Crystal record: Ge2In2S5 (P-3m1)

This crystal was built from Ge2Sb2Te5 (P-3m1) by replacing Sb by In, then replacing Te by S.

r2SCAN+rVV10: meta-GGA DFT (our DFT code), gave the structure
rVV10: plane-wave DFT (our DFT code), relaxed for itself

Computing times, on virtual CPUs of a shared AMD EPYC server
Method | k-points | One run
r2SCAN+rVV10 (our DFT code) | 10×10×2 | 34 s on 1 CPU
rVV10 (our DFT code) | 10×10×2 | 25 s on 1 CPU
LAK (VASP) | 10×10×2 | not given
HSE06 (our DFT code) | 10×10×2 | 38 s on 6 CPUs
One run is the wall time to compute the 9-atom cell from scratch, at fixed geometry with those k-points, plus any analysis of its bands, orbitals and charges, which differs between methods.

The formation energy's elemental references include the S8 molecule. The density of states is a broadened average over interpolated bands, and can be 20% or more from the value at the Fermi level itself.

The crystal is trigonal, P-3m1 (No. 164), with a = 3.733 Å, c = 16.405 Å. Its sites are Ge 2c (0, 0, 0.3395); In 2d (1/3, 2/3, 0.1071); S 1a (0, 0, 0), 2d (1/3, 2/3, 0.4137), 2d (2/3, 1/3, 0.1868).

At 0 K, r2SCAN+rVV10 finds no imaginary vibration at the zone centre.

Property | r2SCAN+rVV10 | rVV10
Formation energy (eV/atom) | −0.544 | −0.519
Volume per atom (Å³) | 21.99 | 22.76
Bulk modulus (GPa) | n/a | 40
Density of states at E_F (states/eV per atom) | 0.18 | 0.22
Shear modulus (GPa) | n/a | 19
Highest phonon at Γ (cm⁻¹) | 327 | 301

It has no band gap in r2SCAN+rVV10. It has none in HSE06 either. Local-orbital LDA in the program CP2K disagrees on the volume per atom, giving 20.20 Å³.